Relaxed structures: W3MoSe8

The Mo and W atoms of W3MoSe8 were arranged in different patterns on the sites that they share. All patterns used one cell of 24 atoms with 8 of these sites, and the atoms and the lattice relaxed.

W3MoSe8 (Cmcm), relaxed in PBE+D3(BJ) (VASP):
{"group": "Cmcm", "cell": {"a": 6.562, "b": 11.365, "c": 12.771}, "sites": [["Mo", "4c", 0, 0.0833, 0.25], ["Se", "8f", 0, 0.0831, 0.6182], ["Se", "8f", 0, 0.4167, 0.1183], ["Se", "16h", 0.2497, 0.1666, 0.1182], ["W", "4c", 0, 0.4161, 0.75], ["W", "8g", 0.2492, 0.1669, 0.75]]}

W3MoSe8 (P63/mmc), relaxed in PBE+D3(BJ) (VASP):
{"group": "P6_3/mmc", "cell": {"a": 6.562, "c": 12.772}, "sites": [["Mo", "2d", "1/3", "2/3", 0.75], ["Se", "4f", "1/3", "2/3", 0.1183], ["Se", "12k", 0.1669, 0.3337, 0.6182], ["W", "6h", 0.1661, 0.3323, 0.25]]}
